Computed properties of ScIn3O6 (Cm)

This crystal was derived from GaAl3O6 (Cm; itself made from Al2O3 by substitution) by replacing Al by In, then replacing Ga by Sc.

We optimised the atoms and lattice with plane-wave PBE in VASP, keeping the symmetry. We then ran LAK (VASP) on the result. For comparison we relaxed it with the machine-learned potential MACE-MPA-0.

Computing times, on virtual CPUs of a shared server
Method | k-points | One run
PBE (VASP) | 8×4×8 | 3.8 min on 2 CPUs
LAK (VASP) | 8×4×8 | 6.6 min on 4 CPUs
MACE-MPA-0 | n/a | under 1 s on 1 CPU
One run is the wall time to compute the 10-atom cell from scratch, at fixed geometry with those k-points, plus any analysis of its bands, orbitals and charges, which differs between methods.

Property | Method and value
Band gap (eV) | PBE gives 1.57, LAK gives 2.35
Formation energy (eV/atom) | PBE gives −1.985, MACE-MPA-0 gives −2.146
Volume per atom (Å³) | PBE gives 13.41, MACE-MPA-0 gives 13.37
Harmonic-mean electron mass (m_e) | PBE gives 0.246
Harmonic-mean hole mass (m_e) | PBE gives 2.32

In PBE the gap is indirect; the valence edge is mainly O p; the conduction edge is mainly In s and O s.

At 0 K, MACE-MPA-0 finds it unstable against strain.

The crystal is monoclinic, Cm (No. 8), with a = 12.255 Å, b = 3.307 Å, c = 6.893 Å, β = 106.2°. Its sites are O 2a (0.7963, 0, 0.852), 2a (0.2062, 0, 0.144), 2a (0.5223, 0, 0.786), 2a (0.4727, 0, 0.201), 2a (0.1631, 0, 0.535), 2a (0.8417, 0, 0.477); In 2a (0.8654, 0, 0.177), 2a (0.1322, 0, 0.823), 2a (0.6479, 0, 0.330); Sc 2a (0.3522, 0, 0.674). Sc has 6 O at 2.01 to 2.28 Å; In has 6 O at 2.08 to 2.57 Å.